Relaxed structures: TiNb

One point defect at a time was put into TiNb: Nb vacancy; Ti-on-Nb antisite. The perfect cell has 32 atoms. Its lattice was held, and the atoms relaxed.

A neutral Nb vacancy in TiNb (Cmmm), 32-atom cell, relaxed in PBE:
{"group": "Immm", "cell": {"a": 9.267, "b": 9.284, "c": 13.084}, "sites": [["Nb", "2b", 0, 0.5, 0.5], ["Nb", "2c", 0, 0, 0.5], ["Nb", "2d", 0, 0.5, 0], ["Nb", "4i", 0, 0, 0.2564], ["Nb", "4j", 0, 0.5, 0.2482], ["Nb", "8m", 0.2391, 0, 0.1149], ["Nb", "8m", 0.2465, 0.5, 0.1297], ["Ti", "8k", 0.25, 0.25, 0.25], ["Ti", "8l", 0, 0.2309, 0.1163], ["Ti", "8l", 0, 0.2564, 0.3741], ["Ti", "8n", 0.2432, 0.2339, 0.5]]}

A neutral Ti-on-Nb antisite in TiNb (Cmmm), 32-atom cell, relaxed in PBE:
{"group": "Immm", "cell": {"a": 9.267, "b": 9.284, "c": 13.084}, "sites": [["Nb", "2b", 0, 0.5, 0.5], ["Nb", "2c", 0, 0, 0.5], ["Nb", "2d", 0, 0.5, 0], ["Nb", "4i", 0, 0, 0.2446], ["Nb", "4j", 0, 0.5, 0.251], ["Nb", "8m", 0.247, 0.5, 0.3757], ["Nb", "8m", 0.2491, 0, 0.3743], ["Ti", "2a", 0, 0, 0], ["Ti", "8k", 0.25, 0.25, 0.25], ["Ti", "8l", 0, 0.2482, 0.3736], ["Ti", "8l", 0, 0.2537, 0.1257], ["Ti", "8n", 0.2497, 0.25, 0]]}
